Crystal record: Fe6PtPd (Cm)

Fe6PtPd was built from Fe6PtPd (Cmmm) by rearranging the Pd and Pt atoms into a pattern of space group Cm.

How was it computed?
PBEsol: plane-wave DFT, gave the structure
HSE06: hybrid DFT, at the PBEsol geometry

Computing times, on virtual CPUs of a shared AMD EPYC server
Method | k-points | One run
PBEsol | 5×5×4 | 8.6 min on 2 CPUs
r2SCAN | 5×5×4 | 3.2 min on 4 CPUs
HSE06 | 5×5×4 | 8.6 min on 16 CPUs
One run is the wall time to compute the 24-atom cell from scratch, at fixed geometry with those k-points, plus any analysis of its bands, orbitals and charges, which differs between methods.

HSE06 tends to make a metal's bands too wide and its moments too large, so a GGA is often nearer to measurement. The spins were started parallel, and another order may lie lower.

Where are the atoms?
The crystal is monoclinic (Cm). Its primitive cell in extended XYZ format, in Å:
24
Lattice="3.6753 -3.6682 3.6754 3.6753 3.6682 3.6754 -7.3455 0 3.6704" pbc="T T T"
Fe -1.84 -1.836 7.343
Fe 1.843 1.833 3.682
Fe 1.843 1.832 7.345
Fe -1.84 1.836 7.343
Fe 1.843 -1.833 3.682
Fe 1.843 -1.832 7.345
Fe 1.838 0 1.842
Fe 1.838 0 5.509
Fe 1.838 0 9.184
Fe -1.836 0 5.504
Fe -1.829 0 9.182
Fe -1.834 0 1.844
Fe -3.673 -1.84 5.515
Fe 3.682 -1.835 5.51
Fe -0.001 1.835 5.507
Fe -3.673 1.84 5.515
Fe 3.682 1.835 5.51
Fe -0.001 -1.835 5.507
Pd -0.001 0 0.009
Pd 0.008 0 3.669
Pd 3.672 0 3.674
Pt -0.006 0 7.342
Pt -3.673 0 3.68
Pt 3.686 0 7.342

What does the calculation predict?
Formation energy (eV/atom): PBEsol gives 0.035
Spin moment per atom (μB): PBEsol gives 2.06, HSE06 gives 2.39
Volume per atom (Å³): PBEsol gives 12.38

It has no band gap in PBEsol, and the states at the Fermi level are mainly Fe d. It has none in HSE06 either.

What is known of its stability?
At 0 K, the machine-learned potential MACE-MPA-0 finds no imaginary vibration at the zone centre. In PBEsol it is unstable against its elements.